Crystal record: Ti3Mo5 (P4/mmm)

This crystal was modelled from Ti3Co5 (P4/mmm) by replacing Co by Mo.

How was it computed?
Structure relaxed by r2SCAN in our DFT code. Relaxed separately: PBEsol (our DFT code) and the machine-learned potential PET-OMat-S.

Computing times, on virtual CPUs of a shared AMD EPYC server
Method | k-points | One run
r2SCAN (our DFT code) | 14×14×4 | 60 s on 1 CPU
PBEsol (our DFT code) | 14×14×4 | 62 s on 1 CPU
mBEEF (VASP) | 14×14×4 | not given
r2SCAN (our DFT code, second run) | 14×14×4 | 46 s on 1 CPU
PET-OMat-S | n/a | under 1 s on 1 CPU
One run is the wall time to compute the 8-atom cell from scratch, at fixed geometry with those k-points, plus any analysis of its bands, orbitals and charges, which differs between methods.

The density of states is a broadened average over interpolated bands, and can be 20% or more from the value at the Fermi level itself.

Where are the atoms?
The crystal is tetragonal, P4/mmm (No. 123), with a = 3.142 Å, c = 12.710 Å. Its sites are Ti 1a (0, 0, 0), 2h (1/2, 1/2, 0.3772); Mo 1b (0, 0, 1/2), 2g (0, 0, 0.2448), 2h (1/2, 1/2, 0.1300).

What is known of its stability?
At 0 K, PBEsol finds no imaginary vibration at the zone centre, though PET-OMat-S finds almost no stiffness against one strain.

What does the calculation predict?
Property | Method and value
Formation energy (eV/atom) | r2SCAN gives −0.117, PBEsol gives −0.135, PET-OMat-S gives −0.116
Volume per atom (Å³) | r2SCAN gives 15.69, PBEsol gives 15.30, PET-OMat-S gives 15.84
Bulk modulus (GPa) | r2SCAN gives 195, PBEsol gives 203
Density of states at E_F (states/eV per atom) | r2SCAN gives 1.06, PBEsol gives 1.04
Shear modulus (GPa) | r2SCAN gives 56, PBEsol gives 66
Debye temperature from elasticity (K) | r2SCAN gives 349, PBEsol gives 376
Highest phonon at Γ (cm⁻¹) | PBEsol gives 277, PET-OMat-S gives 265

It has no band gap in r2SCAN, and the states at the Fermi level are mainly Mo d and Ti d. The force field EAM disagrees on the shear modulus, giving 93 GPa. The hybrid HSE06 in our DFT code has no result, as its electronic state failed the program's own checks.